Relaxed structures: CaB2SnO6

Biaxial strain was applied to CaB2SnO6 in the (10-10) plane. Positive strain is tensile. The atoms and the rest of the lattice relaxed, so that the only stress is the imposed one.

CaB2SnO6 (R-3), -0.5% biaxial strain in the (10-10) plane, relaxed in PBE (VASP):
{"group": "P-1", "cell": {"a": 4.894, "b": 4.924, "c": 6.118, "alpha": 113.69, "beta": 90.01, "gamma": 119.78}, "sites": [["B", "2i", 0.2393, 0.4793, 0.7183], ["Ca", "1a", 0, 0, 0], ["O", "2i", 0.0539, 0.5433, 0.2738], ["O", "2i", 0.2695, 0.2177, 0.7263], ["O", "2i", 0.4913, 0.2215, 0.2733], ["Sn", "1f", 0.5, 0, 0.5]]}

CaB2SnO6 (R-3), -1% biaxial strain in the (10-10) plane, relaxed in PBE (VASP):
{"group": "P-1", "cell": {"a": 4.87, "b": 4.93, "c": 6.09, "alpha": 113.79, "beta": 90.02, "gamma": 119.55}, "sites": [["B", "2i", 0.2392, 0.48, 0.7189], ["Ca", "1a", 0, 0, 0], ["O", "2i", 0.0553, 0.5429, 0.2734], ["O", "2i", 0.2694, 0.2185, 0.7268], ["O", "2i", 0.4917, 0.2216, 0.2725], ["Sn", "1f", 0.5, 0, 0.5]]}

CaB2SnO6 (R-3), -1.5% biaxial strain in the (10-10) plane, relaxed in PBE (VASP):
{"group": "P-1", "cell": {"a": 4.845, "b": 4.935, "c": 6.063, "alpha": 113.89, "beta": 90.04, "gamma": 119.32}, "sites": [["B", "2i", 0.2392, 0.4807, 0.7196], ["Ca", "1a", 0, 0, 0], ["O", "2i", 0.0567, 0.5426, 0.273], ["O", "2i", 0.2692, 0.2193, 0.7272], ["O", "2i", 0.4921, 0.2217, 0.2717], ["Sn", "1f", 0.5, 0, 0.5]]}

CaB2SnO6 (R-3), -1.5% biaxial strain in the (10-10) plane, other dimensions held, relaxed in PBE (VASP):
{"group": "P-1", "cell": {"a": 4.845, "b": 4.901, "c": 6.058, "alpha": 66.33, "beta": 66.43, "gamma": 60.37}, "sites": [["B", "2i", 0.241, 0.2386, 0.28], ["Ca", "1a", 0, 0, 0], ["O", "2i", 0.0508, 0.4902, 0.7281], ["O", "2i", 0.2692, 0.9476, 0.2721], ["O", "2i", 0.4858, 0.7322, 0.7274], ["Sn", "1h", 0.5, 0.5, 0.5]]}
